Relaxed structures: InSe

One point defect at a time was put into InSe: Se vacancy; In vacancy; Li interstitial. The perfect cell has 32 atoms. Its lattice was held, and the atoms relaxed.

A neutral Se vacancy in InSe (P63/mmc), 32-atom cell, relaxed in rev-vdW-DF2 (VASP):
{"group": "P3m1", "cell": {"a": 8.104, "c": 16.903}, "sites": [["In", "1a", 0, 0, 0.1675], ["In", "1a", 0, 0, 0.3331], ["In", "1c", "2/3", "1/3", 0.6631], ["In", "1c", "2/3", "1/3", 0.8283], ["In", "3d", 0.0002, 0.5001, 0.1695], ["In", "3d", 0.0003, 0.5002, 0.3357], ["In", "3d", 0.1494, 0.2989, 0.6622], ["In", "3d", 0.1632, 0.3263, 0.8312], ["Se", "1a", 0, 0, 0.9132], ["Se", "1c", "2/3", "1/3", 0.093], ["Se", "1c", "2/3", "1/3", 0.4114], ["Se", "3d", 0.0044, 0.5022, 0.5917], ["Se", "3d", 0.1652, 0.3305, 0.4118], ["Se", "3d", 0.1673, 0.3346, 0.0925], ["Se", "3d", 0.5003, 0.0007, 0.9052]]}

A neutral In vacancy in InSe (P63/mmc), 32-atom cell, spin-polarized, relaxed in rev-vdW-DF2 (VASP):
{"group": "P3m1", "cell": {"a": 8.104, "c": 16.903}, "sites": [["In", "1a", 0, 0, 0.2471], ["In", "1c", "2/3", "1/3", 0.6639], ["In", "1c", "2/3", "1/3", 0.8311], ["In", "3d", 0.1658, 0.3315, 0.8309], ["In", "3d", 0.1658, 0.3316, 0.664], ["In", "3d", 0.5029, 0.0058, 0.1639], ["In", "3d", 0.5029, 0.0058, 0.3304], ["Se", "1a", 0, 0, 0.586], ["Se", "1a", 0, 0, 0.9089], ["Se", "1c", "2/3", "1/3", 0.0836], ["Se", "1c", "2/3", "1/3", 0.4108], ["Se", "3d", 0.001, 0.5005, 0.5876], ["Se", "3d", 0.0011, 0.5005, 0.9073], ["Se", "3d", 0.1449, 0.2898, 0.3759], ["Se", "3d", 0.1449, 0.2898, 0.1184]]}

A neutral Li interstitial in InSe (P63/mmc), 32-atom cell, relaxed in r2SCAN+D3(BJ) (VASP):
{"group": "P-3m1", "cell": {"a": 8.042, "c": 16.946}, "sites": [["In", "2d", "1/3", "2/3", 0.668], ["In", "2d", "1/3", "2/3", 0.8337], ["In", "6i", 0.1675, 0.335, 0.1645], ["In", "6i", 0.1695, 0.3391, 0.3283], ["Li", "1b", 0, 0, 0.5], ["Se", "2d", "1/3", "2/3", 0.0896], ["Se", "2d", "1/3", "2/3", 0.4072], ["Se", "6i", 0.1633, 0.3266, 0.5943], ["Se", "6i", 0.1668, 0.3336, 0.9087]]}

A neutral Li interstitial in InSe (P63/mmc), 32-atom cell, relaxed in rev-vdW-DF2 (VASP):
{"group": "P-3m1", "cell": {"a": 8.104, "c": 16.903}, "sites": [["In", "2d", "1/3", "2/3", 0.6685], ["In", "2d", "1/3", "2/3", 0.8361], ["In", "6i", 0.1681, 0.3361, 0.163], ["In", "6i", 0.1701, 0.3402, 0.3291], ["Li", "1b", 0, 0, 0.5], ["Se", "2d", "1/3", "2/3", 0.0851], ["Se", "2d", "1/3", "2/3", 0.4109], ["Se", "6i", 0.1644, 0.3288, 0.5922], ["Se", "6i", 0.167, 0.3339, 0.912]]}
